Relaxed structures: LaIn3

In LaIn3, every In atom was replaced by Zn or Pd. Each began in the structure of LaIn3, and the atoms and the lattice relaxed within its symmetry.

LaIn3 (Pm-3m), relaxed in rev-vdW-DF2 (VASP):
{"group": "Pm-3m", "cell": {"a": 4.761}, "sites": [["In", "3c", 0, 0.5, 0.5], ["La", "1a", 0, 0, 0]]}

LaIn3 (Pm-3m), relaxed in PBE (SIESTA):
{"group": "Pm-3m", "cell": {"a": 4.81}, "sites": [["In", "3c", 0, 0.5, 0.5], ["La", "1a", 0, 0, 0]]}

LaZn3 (Pm-3m), unstable to distortion according to a learned potential, relaxed in PBEsol (our DFT code):
{"group": "Pm-3m", "cell": {"a": 4.378}, "sites": [["La", "1a", 0, 0, 0], ["Zn", "3c", 0, 0.5, 0.5]]}

LaZn3 (Pm-3m), unstable to distortion according to a learned potential, relaxed in rev-vdW-DF2 (VASP):
{"group": "Pm-3m", "cell": {"a": 4.443}, "sites": [["La", "1a", 0, 0, 0], ["Zn", "3c", 0, 0.5, 0.5]]}

LaZn3 (Pm-3m), unstable to distortion according to a learned potential, relaxed in r2SCAN (our DFT code):
{"group": "Pm-3m", "cell": {"a": 4.441}, "sites": [["La", "1a", 0, 0, 0], ["Zn", "3c", 0, 0.5, 0.5]]}

LaPd3 (Pm-3m), relaxed in rev-vdW-DF2 (VASP):
{"group": "Pm-3m", "cell": {"a": 4.195}, "sites": [["La", "1a", 0, 0, 0], ["Pd", "3c", 0, 0.5, 0.5]]}
